ZrPt2NiGe4 (Pm)

The starting structure is that of NiGe (Pnma), with 1/2 of the Ni replaced by Pt and 1/4 of the Ni replaced by Zr in one ordered arrangement.

Method
Structure relaxed by PBEsol in the program VASP. Relaxed separately: the machine-learned potential PET-OMat-S.

Computing times, on virtual CPUs of a shared server
Method | k-points | One run
PBEsol (VASP) | 7×10×6 | 2.4 min on 6 CPUs
r2SCAN (VASP) | 7×10×6 | 6.5 min on 6 CPUs
PET-OMat-S | n/a | under 1 s on 1 CPU
One run is the wall time to compute the 8-atom cell from scratch, at fixed geometry with those k-points, plus any analysis of its bands, orbitals and charges, which differs between methods.

The density of states is a broadened average over interpolated bands, and can be 20% or more from the value at the Fermi level itself. The properties listed below are for a state with no moment on Ni. The k-mesh alone can make changes of about 3% in the density of states, so its trend here is hardly resolved.

Properties
Formation energy (eV/atom): PBEsol gives −0.454, PET-OMat-S gives −0.409
Volume per atom (Å³): PBEsol gives 16.47, PET-OMat-S gives 17.08
Bulk modulus (GPa): PET-OMat-S gives 120
Density of states at E_F (states/eV per atom): PBEsol gives 0.50

It has no band gap in PBEsol.

Stability
At 0 K, PET-OMat-S finds it unstable, with imaginary vibration in a supercell of 64 atoms (down to 26i cm⁻¹).

Structure
The crystal is monoclinic (Pm). Its primitive cell in fractional coordinates:
a, b, c = 5.793, 3.763, 6.044 Å; α, β, γ = 90°, 91.27°, 90°
Ni 0.9873 0.5 0.1964
Ge 0.7159 0 0.1203
Ge 0.2797 0.5 0.9281
Ge 0.1649 0 0.3835
Ge 0.8472 0.5 0.5664
Zr 0.5113 0 0.6933
Pt 0.4936 0.5 0.3097
Pt 0.0001 0 0.8024